Relaxed structures: HfSiO4

In HfSiO4, every Hf atom was replaced by Ge, Zr, Nb or Sn. Each began in the structure of HfSiO4, and the atoms and the lattice relaxed within its symmetry.

NbSiO4 (Cmmm), relaxed in LDA (VASP):
{"group": "Cmmm", "cell": {"a": 6.372, "b": 6.489, "c": 2.748}, "sites": [["Nb", "2c", 0, 0.5, 0.5], ["O", "4h", 0.1842, 0, 0.5], ["O", "4i", 0, 0.2696, 0], ["Si", "2a", 0, 0, 0]]}

GeSiO4 (Cmmm), held on the lattice of HfSiO4, relaxed in LDA (VASP):
{"group": "Cmmm", "cell": {"a": 6.294, "b": 6.456, "c": 2.927}, "sites": [["Ge", "2c", 0, 0.5, 0.5], ["O", "4g", 0.1982, 0.5, 0], ["O", "4j", 0, 0.1799, 0.5], ["Si", "2a", 0, 0, 0]]}
